Relaxed structures: W4Se3Te5

The amount of Sb in W4Se3Te5 was varied, by putting it in place of one Te atom (site 4 of 5) in cells of 24 and 12 atoms. In each cell the atoms and the lattice relaxed.

W4Se3Te5 (Pm), relaxed in PBE+D3(BJ) (VASP):
{"group": "Pm", "cell": {"a": 6.116, "b": 3.406, "c": 13.32, "beta": 91.35}, "sites": [["Se", "1a", 0.8488, 0, 0.3349], ["Se", "1b", 0.3471, 0.5, 0.3824], ["Se", "1b", 0.8048, 0.5, 0.1009], ["Te", "1a", 0.2092, 0, 0.5929], ["Te", "1a", 0.3127, 0, 0.1636], ["Te", "1a", 0.643, 0, 0.8891], ["Te", "1b", 0.1366, 0.5, 0.8484], ["Te", "1b", 0.7038, 0.5, 0.6338], ["W", "1a", 0.0373, 0, 0.9991], ["W", "1a", 0.5917, 0, 0.4833], ["W", "1b", 0.4081, 0.5, 0.0128], ["W", "1b", 0.9567, 0.5, 0.4683]]}

W4Se3Te5 (Pm), relaxed in r2SCAN+rVV10 (VASP):
{"group": "Pm", "cell": {"a": 6.136, "b": 3.431, "c": 13.938, "beta": 90.91}, "sites": [["Se", "1a", 0.8506, 0, 0.3427], ["Se", "1b", 0.3483, 0.5, 0.3859], ["Se", "1b", 0.8075, 0.5, 0.0964], ["Te", "1a", 0.2036, 0, 0.5874], ["Te", "1a", 0.3141, 0, 0.1559], ["Te", "1a", 0.6474, 0, 0.8946], ["Te", "1b", 0.1399, 0.5, 0.8565], ["Te", "1b", 0.6969, 0.5, 0.6259], ["W", "1a", 0.0406, 0, 0.9995], ["W", "1a", 0.5887, 0, 0.4831], ["W", "1b", 0.4096, 0.5, 0.0123], ["W", "1b", 0.9528, 0.5, 0.4691]]}

W4Se3Te5 (Pm), relaxed in rev-vdW-DF2 (CP2K):
{"group": "Pm", "cell": {"a": 6.16, "b": 3.464, "c": 13.967, "beta": 90.77}, "sites": [["Se", "1a", 0.8453, 0, 0.3405], ["Se", "1b", 0.343, 0.5, 0.3853], ["Se", "1b", 0.8138, 0.5, 0.097], ["Te", "1a", 0.1958, 0, 0.5878], ["Te", "1a", 0.3207, 0, 0.1588], ["Te", "1a", 0.6532, 0, 0.8941], ["Te", "1b", 0.1462, 0.5, 0.8541], ["Te", "1b", 0.69, 0.5, 0.6281], ["W", "1a", 0.0485, 0, 0.9998], ["W", "1a", 0.5842, 0, 0.4827], ["W", "1b", 0.4139, 0.5, 0.0131], ["W", "1b", 0.9454, 0.5, 0.4681]]}

Sb substituting for Te (site 4 of 5) in W4Se3Te5 (Pm), 10% Sb, relaxed in PBE+D3(BJ) (VASP):
24
Lattice="0 -6.7554 0 6.119 -3.3777 0.0344 0.0908 3.3777 13.342" pbc="T T T"
W 0.248 -6.741 0.011
W 0.248 -3.392 0.011
Te 3.982 -6.757 1.503
Te 3.982 -3.376 1.503
Te 0.908 -1.689 2.037
Sb 0.904 -5.067 2.115
Te 4.313 -5.067 4.899
Te 4.312 -1.689 4.893
Te 1.284 -3.372 5.436
Te 1.284 -0.005 5.436
W 3.648 -6.759 6.904
W 3.648 -3.374 6.904
W 5.88 -5.067 7.13
W 5.888 -1.689 7.118
Se 2.176 -5.067 8.242
Se 2.175 -1.689 8.247
Se 5.246 -6.759 8.903
Se 5.246 -3.374 8.903
Te 1.973 -3.379 11.158
Te 1.973 0.001 11.158
Se 5.008 -5.067 12.024
Se 5.011 -1.689 12.038
W 2.595 -1.689 13.18
W 2.605 1.689 13.183

Sb substituting for Te (site 4 of 5) in W4Se3Te5 (Pm), 10% Sb, relaxed in rev-vdW-DF2 (CP2K):
24
Lattice="0 -6.873 0 6.1577 -3.4365 -0.1113 -0.23 3.4365 14.0071" pbc="T T T"
Te 4.221 -6.878 1.418
Te 4.221 -3.432 1.418
Te 1.119 -1.718 2.019
Sb 1.108 -5.155 2.098
Te 3.937 -5.155 5.131
Te 3.933 -1.718 5.128
Te 0.891 -3.432 5.753
Te 0.891 -0.004 5.753
W 3.327 -6.874 7.176
W 3.327 -3.436 7.176
W 5.56 -1.718 7.346
W 5.556 -5.155 7.356
Se 1.886 -5.155 8.57
Se 1.888 -1.718 8.573
Se 4.989 -6.876 9.148
Se 4.989 -3.434 9.148
Te 1.826 -3.436 11.73
Te 1.826 0 11.73
Se 4.886 -5.155 12.548
Se 4.888 -1.718 12.566
W 2.457 -1.718 13.774
W 2.466 1.718 13.771
W 0.22 -3.417 13.986
W 0.22 -0.019 13.986

Sb substituting for Te (site 4 of 5) in W4Se3Te5 (Pm), 20% Sb, relaxed in PBE+D3(BJ) (VASP) (doubtful):
12
Lattice="0 -3.3614 0 -6.1249 0 -0.0674 -0.165 0 -13.2534" pbc="T T T"
W -6.047 0 -13.279
Te -2.328 0 -11.777
Sb -5.375 -1.681 -11.162
Te -1.915 -1.681 -8.484
Te -4.953 0 -7.949
W -2.596 0 -6.475
W -0.358 -1.681 -6.246
Se -4.078 -1.681 -5.147
Se -1.005 0 -4.466
Te -4.254 0 -2.225
Se -1.197 -1.681 -1.327
W -3.619 -1.681 -0.188

Sb substituting for Te (site 4 of 5) in W4Se3Te5 (Pm), 20% Sb, relaxed in r2SCAN+rVV10 (VASP):
12
Lattice="0 -3.3691 0 -6.131 0 -0.046 -0.1096 0 -14.0872" pbc="T T T"
Te -2.265 0 -12.608
Sb -5.345 -1.685 -12.029
Te -1.916 -1.685 -8.83
Te -4.941 0 -8.311
W -2.582 0 -6.828
W -0.344 -1.685 -6.614
Se -4.046 -1.685 -5.472
Se -0.964 0 -4.843
Te -4.235 0 -2.251
Se -1.193 -1.685 -1.375
W -3.618 -1.685 -0.204
W -5.876 0 -0.072

Sb substituting for Te (site 4 of 5) in W4Se3Te5 (Pm), 20% Sb, relaxed in rev-vdW-DF2 (CP2K):
12
Lattice="0 -3.4077 0 -6.1472 0 -0.0376 -0.0913 0 -14.1337" pbc="T T T"
Te -2.215 0 -12.638
Sb -5.313 -1.704 -12.033
Te -1.954 -1.704 -8.881
Te -4.993 0 -8.334
W -2.607 0 -6.839
W -0.38 -1.704 -6.619
Se -4.081 -1.704 -5.476
Se -0.991 0 -4.828
Te -4.198 0 -2.293
Se -1.156 -1.704 -1.389
W -3.604 -1.704 -0.212
W -5.841 0 -0.07
